Relaxed structures: Hf2ZrMo3N6

Films of Hf2ZrMo3N6 with (10-10) faces were cut to different thicknesses. Each has the bulk's composition, and bare surfaces. Indices refer to the conventional cell of the ordered crystal (P-62m). On the hexagonal axes of the simpler crystal in which Hf and Zr aren't told apart, (10-10) is of the type {11-20}. The in-plane lattice was held at the bulk's, and all atoms relaxed.

Hf2ZrMo3N6 (P-62m), relaxed in PBEsol (VASP):
{"group": "P-62m", "cell": {"a": 5.08, "c": 5.785}, "sites": [["Hf", "2d", "1/3", "2/3", 0.5], ["Mo", "1a", 0, 0, 0], ["Mo", "2c", "1/3", "2/3", 0], ["N", "6i", 0, 0.6635, 0.2296], ["Zr", "1b", 0, 0, 0.5]]}

The (10-10) surface of Hf2ZrMo3N6 (P-62m), 4.4 Å film, relaxed in r2SCAN (VASP):
12
Lattice="5.114 0 0 0 5.82 0 0 0 15.9607" pbc="T T F"
Hf 0.704 2.91 6.497
N 4.381 1.375 6.632
N 4.381 4.445 6.632
Mo 0.755 0 6.696
Mo 3.348 0 7.98
N 1.716 1.453 7.98
Zr 3.463 2.91 7.98
N 1.716 4.367 7.98
Mo 0.755 0 9.264
N 4.381 1.375 9.328
N 4.381 4.445 9.328
Hf 0.704 2.91 9.463

The (10-10) surface of Hf2ZrMo3N6 (P-62m), 4.4 Å film, relaxed in PBEsol (VASP):
12
Lattice="5.0795 0 0 0 5.7847 0 0 0 15.9607" pbc="T T F"
Hf 0.713 2.892 6.505
N 4.35 1.359 6.649
N 4.35 4.426 6.649
Mo 0.751 0 6.7
Mo 3.329 0 7.98
N 1.694 1.434 7.98
Zr 3.432 2.892 7.98
N 1.694 4.351 7.98
Mo 0.751 0 9.261
N 4.35 1.359 9.311
N 4.35 4.426 9.311
Hf 0.713 2.892 9.456

The (10-10) surface of Hf2ZrMo3N6 (P-62m), 8.8 Å film, relaxed in r2SCAN (VASP):
24
Lattice="5.114 0 0 0 5.82 0 0 0 20.3597" pbc="T T F"
Hf 0.708 2.91 6.412
N 4.412 1.376 6.631
N 4.412 4.444 6.631
Mo 0.751 0 6.7
Zr 3.411 2.91 7.837
Mo 3.38 0 7.973
N 1.693 1.369 7.984
N 1.693 4.451 7.984
Hf 0.855 2.91 9.432
Mo 0.858 0 9.475
N 4.255 1.371 9.461
N 4.255 4.449 9.461
Mo 3.415 0 10.885
N 1.698 1.371 10.899
Hf 3.412 2.91 10.928
N 1.698 4.449 10.899
Mo 0.823 0 12.387
N 4.25 1.369 12.376
N 4.25 4.451 12.376
Zr 0.854 2.91 12.523
Mo 3.308 0 13.66
N 1.855 1.376 13.729
N 1.855 4.444 13.729
Hf 3.265 2.91 13.948

The (10-10) surface of Hf2ZrMo3N6 (P-62m), 8.8 Å film, relaxed in PBEsol (VASP):
24
Lattice="5.0795 0 0 0 5.7847 0 0 0 20.3597" pbc="T T F"
Hf 0.723 2.892 6.432
Mo 0.752 0 6.724
N 4.383 1.363 6.66
N 4.383 4.422 6.66
Zr 3.384 2.892 7.848
Mo 3.359 0 7.987
N 1.68 1.358 8.006
N 1.68 4.427 8.006
Hf 0.844 2.892 9.438
Mo 0.847 0 9.48
N 4.221 1.36 9.46
N 4.221 4.425 9.46
Mo 3.387 0 10.88
N 1.682 1.36 10.899
Hf 3.383 2.892 10.922
N 1.682 4.425 10.899
Mo 0.819 0 12.372
N 4.22 1.358 12.354
N 4.22 4.427 12.354
Zr 0.844 2.892 12.512
Mo 3.291 0 13.636
N 1.843 1.363 13.699
N 1.843 4.422 13.699
Hf 3.262 2.892 13.928

The (10-10) surface of Hf2ZrMo3N6 (P-62m), 13.2 Å film, relaxed in r2SCAN (VASP):
36
Lattice="5.114 0 0 0 5.82 0 0 0 24.7588" pbc="T T F"
Hf 0.703 2.91 6.391
N 4.406 1.374 6.614
N 4.406 4.446 6.614
Mo 0.746 0 6.677
Zr 3.401 2.91 7.804
Mo 3.385 0 7.968
N 1.69 1.359 7.964
N 1.69 4.461 7.964
Hf 0.845 2.91 9.387
Mo 0.86 0 9.454
N 4.254 1.356 9.45
N 4.254 4.464 9.45
Mo 3.414 0 10.902
N 1.721 1.347 10.889
Hf 3.422 2.91 10.875
N 1.721 4.473 10.889
Mo 0.855 0 12.379
N 4.248 1.345 12.379
Zr 0.865 2.91 12.379
N 4.248 4.475 12.379
Mo 3.414 0 13.856
N 1.721 1.347 13.87
Hf 3.422 2.91 13.884
N 1.721 4.473 13.87
Mo 0.86 0 15.305
N 4.254 1.356 15.309
N 4.254 4.464 15.309
Hf 0.845 2.91 15.372
Mo 3.385 0 16.791
N 1.69 1.359 16.795
N 1.69 4.461 16.795
Zr 3.401 2.91 16.955
Mo 0.746 0 18.082
N 4.406 1.374 18.145
N 4.406 4.446 18.145
Hf 0.703 2.91 18.368

The (10-10) surface of Hf2ZrMo3N6 (P-62m), 13.2 Å film, relaxed in PBEsol (VASP):
36
Lattice="5.0795 0 0 0 5.7847 0 0 0 24.7588" pbc="T T F"
Hf 0.716 2.892 6.43
Mo 0.749 0 6.72
N 4.379 1.36 6.664
N 4.379 4.424 6.664
Zr 3.375 2.892 7.837
Mo 3.364 0 8.001
N 1.679 1.349 8.005
N 1.679 4.436 8.005
Hf 0.837 2.892 9.412
Mo 0.85 0 9.477
N 4.222 1.346 9.469
N 4.222 4.438 9.469
Mo 3.389 0 10.914
N 1.705 1.34 10.903
Hf 3.396 2.892 10.888
N 1.705 4.444 10.903
Mo 0.847 0 12.379
N 4.219 1.339 12.379
Zr 0.856 2.892 12.379
N 4.219 4.446 12.379
Mo 3.389 0 13.844
N 1.705 1.34 13.856
Hf 3.396 2.892 13.871
N 1.705 4.444 13.856
Mo 0.85 0 15.281
N 4.222 1.346 15.29
Hf 0.837 2.892 15.347
N 4.222 4.438 15.29
Mo 3.364 0 16.758
N 1.679 1.349 16.754
N 1.679 4.436 16.754
Zr 3.375 2.892 16.922
Mo 0.749 0 18.039
N 4.379 1.36 18.095
N 4.379 4.424 18.095
Hf 0.716 2.892 18.329
